Relaxed structures: Ni

In pure Ni, one Ni atom in 27 was replaced by Mn, Fe or Pd. All runs used one cell of 27 atoms, in which the atoms and the lattice relaxed.

Fe substituting for Ni in Ni (Fm-3m), 1 in 27, spin-polarized, relaxed in PBE (VASP):
{"group": "Fm-3m", "cell": {"a": 10.565}, "sites": [["Fe", "4a", 0, 0, 0], ["Ni", "24e", 0, 0, 0.3334], ["Ni", "32f", 0.1667, 0.1667, 0.3333], ["Ni", "48h", 0, 0.1662, 0.1662]]}

Pd substituting for Ni in Ni (Fm-3m), 1 in 27, spin-polarized, relaxed in PBE (VASP):
{"group": "Fm-3m", "cell": {"a": 10.618}, "sites": [["Ni", "24e", 0, 0, 0.3334], ["Ni", "32f", 0.1666, 0.1666, 0.3334], ["Ni", "48h", 0, 0.1692, 0.1692], ["Pd", "4a", 0, 0, 0]]}
